Orthorhombic MgPbS2 from first principles

The starting structure is that of PbS (Fm-3m), with 1/2 of the Pb replaced by Mg in one ordered arrangement.

How was it computed?
VASP relaxed the cell in PBEsol, with PBE PAW potentials (Mg, S, Pb_d), a 450 eV cutoff, Gaussian smearing of 0.02 eV. That geometry also served for G0W0@PBE (VASP) and GLLB-SC (GPAW). A copy was also relaxed with the machine-learned potential MACE-MPA-0.

Computing times, on virtual CPUs of a shared server
Method | k-points | One run
PBEsol (VASP) | 6×4×3 | not given
GLLB-SC (GPAW) | 6×4×3 | 2 min on 2 CPUs
HSE06@PBE (GPAW) | 4×3×2 | 2.5 min on 2 CPUs
G0W0@PBE (VASP) | 3×2×2 | not given
MACE-MPA-0 | n/a | under 1 s on 1 CPU
One run is the wall time to compute the 8-atom cell from scratch, at fixed geometry with those k-points, plus any analysis of its bands, orbitals and charges, which differs between methods.

The G0W0@PBE k-mesh misses a band edge, which was reached by a step of 0.58 eV along the PBEsol bands. Spin-orbit coupling is left out of the properties listed below, though the crystal holds Pb. The formation energy's elemental references include the S8 molecule.

Where are the atoms?
The crystal is orthorhombic, Pmmn (No. 59, origin choice 1), with a = 3.840 Å, b = 5.691 Å, c = 7.958 Å. Its sites are Mg 2a (0, 0, 0.615); S 2b (0, 1/2, 0.167), 2b (1/2, 0, 0.396); Pb 2a (0, 0, 0.130). Mg has 6 S at 2.59 to 2.85 Å; Pb has 6 S at 2.86 to 3.04 Å.

What does the calculation predict?
Band gap (eV): PBEsol gives 1.05, G0W0@PBE gives 1.69, GLLB-SC gives 2.12
Formation energy (eV/atom): PBEsol gives −0.951, MACE-MPA-0 gives −0.913
Volume per atom (Å³): PBEsol gives 21.74, MACE-MPA-0 gives 22.56
Bulk modulus (GPa): PBEsol gives 65
Harmonic-mean electron mass (m_e): PBEsol gives 0.265, GLLB-SC gives 0.319
Harmonic-mean hole mass (m_e): PBEsol gives 0.39, GLLB-SC gives 0.44
Long-wavelength refractive index: PBEsol gives 3.10

In PBEsol the gap is indirect; the valence edge is mainly S p and Pb s.

What is known of its stability?
At 0 K, PBEsol finds it unstable, with imaginary vibration at the zone centre (down to 75i cm⁻¹).